Orthorhombic V6WFe from first principles

The starting structure is a calculated one from the Alexandria database (agm005806740).

Method
Structure relaxed by r2SCAN in our DFT code. Relaxed separately: the hybrid HSE06 (our DFT code), PBEsol (our DFT code) and the machine-learned potential SevenNet-l3i5.

Computing times, on virtual CPUs of a shared AMD EPYC server
Method | k-points | One run
r2SCAN (our DFT code) | 10×8×8 | 2.2 min on 1 CPU
r2SCAN (VASP) | 10×8×8 | not given
PBEsol (our DFT code) | 10×8×8 | 98 s on 1 CPU
r2SCAN+rVV10 (our DFT code) | 10×8×8 | 86 s on 1 CPU
HISS (our DFT code) | 8×7×7 | 1.8 min on 6 CPUs
HSE06 (our DFT code) | 8×7×7 | 91 s on 6 CPUs
SevenNet-l3i5 | n/a | under 1 s on 1 CPU
One run is the wall time to compute the 8-atom cell from scratch, at fixed geometry with those k-points, plus any analysis of its bands, orbitals and charges, which differs between methods.

The properties listed below are for a state with no moment on Fe. HSE06 tends to make a metal's bands too wide and its moments too large, so a GGA is often nearer to measurement. The density of states is a broadened average over interpolated bands, and can be 20% or more from the value at the Fermi level itself. The k-mesh alone can make changes of about 3% in the density of states, so its trend here is hardly resolved.

Structure
The crystal is orthorhombic (Amm2). Its primitive cell in JSON:
{"lattice_angstrom": [[-4.2164, 0.0, 0.0], [0.0, -2.9847, 4.1577], [0.0, 2.9847, 4.1577]], "species": ["V", "V", "V", "V", "V", "V", "Fe", "W"], "fractional": [[0.0, 0.9993, 0.9993], [0.5, 0.7558, 0.7558], [0.0, 0.0055, 0.4989], [0.0, 0.4989, 0.0055], [0.5, 0.7575, 0.2496], [0.5, 0.2496, 0.7575], [0.5, 0.2507, 0.2507], [0.0, 0.5039, 0.5039]]}

Properties
Property | r2SCAN | HSE06 | PBEsol | SevenNet-l3i5
Formation energy (eV/atom) | −0.027 | 0.057 | −0.099 | −0.097
Volume per atom (Å³) | 13.08 | 12.96 | 12.82 | 13.35
Bulk modulus (GPa) | n/a | n/a | 226 | 195
Density of states at E_F (states/eV per atom) | 1.07 | 0.71 | 1.07 | n/a
Shear modulus (GPa) | n/a | n/a | 57 | 48
Debye temperature from elasticity (K) | n/a | n/a | 365 | 339

It has no band gap in r2SCAN, and the states at the Fermi level are mainly V d. It has none in HISS or HSE06 either.

Stability
At 0 K, PBEsol finds no imaginary vibration at the zone centre.